Computed properties of Cd2MnO3 (P63mc)

This crystal was built from Cd2ZnS3 (P63mc; itself made from CdS by substitution) by replacing Zn by Mn, then replacing S by O.

Method
r2SCAN: meta-GGA DFT, gave the structure
HSE06: hybrid DFT, relaxed for itself
PBEsol: plane-wave DFT, relaxed for itself

Computing times, on virtual CPUs of a shared AMD EPYC server
Method | k-points | One run
r2SCAN | 11×11×2 | 2.5 min on 1 CPU
PBEsol | 11×11×2 | 79 s on 1 CPU
r2SCAN (second run) | 11×11×2 | 70 s on 1 CPU
HSE06 | 10×10×2 | 92 s on 12 CPUs
HISS | 10×10×2 | 1.8 min on 12 CPUs
PBEsol+DMFT (w2dynamics) | 12×12×2 | not given
One run is the wall time to compute the 12-atom cell from scratch, at fixed geometry with those k-points, plus any analysis of its bands, orbitals and charges, which differs between methods. DMFT's k-points and times are for primitive cells, which can have fewer atoms, and one run covers its bands and all the iterations of its loop.

The formation energy's elemental references include antiferromagnetic fcc Mn. HSE06 tends to make a metal's bands too wide and its moments too large, so a GGA is often nearer to measurement. Bulk Cd2MnO3 was computed with parallel spins. At its relaxed geometry under PBEsol, the lower of two antiparallel starts ends about 75 meV per magnetic atom lower, so the moment, gap and stability given are not the ground state's.

Structure
data_Cd2MnO3
_symmetry_space_group_name_H-M 'P63mc'
_symmetry_Int_Tables_number 186
_cell_length_a 3.528
_cell_length_b 3.528
_cell_length_c 16.937
_cell_angle_alpha 90
_cell_angle_beta 90
_cell_angle_gamma 120
loop_
_atom_site_label
_atom_site_fract_x
_atom_site_fract_y
_atom_site_fract_z
O1 0.6667 0.3333 0.2828
O2 0.3333 0.6667 0.1367
O3 0.3333 0.6667 0.4594
Mn1 0.6667 0.3333 0.1645
Cd1 0.3333 0.6667 0.0041
Cd2 0.3333 0.6667 0.3295

Stability
At 0 K, r2SCAN finds no imaginary vibration at the zone centre.

Properties
Property | r2SCAN | HSE06 | PBEsol
Formation energy (eV/atom) | −1.390 | −1.290 | −1.074
Spin moment per atom (μB) | 0.82 | 0.83 | 0.80
Volume per atom (Å³) | 15.22 | 15.37 | 14.88
Bulk modulus (GPa) | n/a | n/a | 107

It has no band gap in r2SCAN, and the states at the Fermi level are mainly Mn d and O p. It has none in HSE06 either. Dynamical mean-field theory (PBEsol+DMFT in w2dynamics; U = 6.8 eV and J = 0.76 eV on Mn d; a static U of 8 eV on O p) describes the paramagnet at 600 K. Such results depend on U and J, and a gap is typically 0.6 eV off. The paramagnet is an insulator, whose gap is set by a wide band with few states. It has a gap of about 1.2 eV and unscreened d moments of up to 4.8 μB.